Ag2Co3InSn2 (Pm)

This crystal was derived from Ag2Cu3InSn2 (Pm; itself made from Ag3Sn by substitution) by replacing Cu by Co.

PBE: plane-wave DFT (VASP), gave the structure
SevenNet-l3i5: machine-learned potential, relaxed for itself

Computing times, on virtual CPUs of a shared server
Method | k-points | One run
PBE (VASP) | 7×8×6 | 3.8 min on 8 CPUs
SevenNet-l3i5 | n/a | under 1 s on 1 CPU
One run is the wall time to compute the 8-atom cell from scratch, at fixed geometry with those k-points, plus any analysis of its bands, orbitals and charges, which differs between methods.

The density of states is a broadened average over interpolated bands, and can be 20% or more from the value at the Fermi level itself. The spins were started parallel, and another order may lie lower.

Property | Method and value
Formation energy (eV/atom) | PBE gives 0.239, SevenNet-l3i5 gives 0.224
Spin moment per atom (μB) | PBE gives 0.56
Volume per atom (Å³) | PBE gives 18.09, SevenNet-l3i5 gives 17.59
Bulk modulus (GPa) | SevenNet-l3i5 gives 83
Density of states at E_F (states/eV per atom) | PBE gives 0.87

It has no band gap in PBE, and the states at the Fermi level are mainly Co d.

At 0 K, SevenNet-l3i5 finds a vibration that is very soft or unstable. In PBE it is unstable against its elements.

The crystal is monoclinic (Pm). Its primitive cell in POSCAR format:
Ag2Co3InSn2
1.0
0 -0.9204 5.1325
-4.2218 0 0
0 -6.666 -0.0742
Co Ag In Sn
3 2 1 2
Direct
0.2956 0.5 0.0412
0.9388 0.5 0.8506
0.093 0 0.1359
0.2533 0 0.7356
0.7664 0.5 0.2547
0.7842 0 0.5391
0.6304 0 0.997
0.2382 0.5 0.446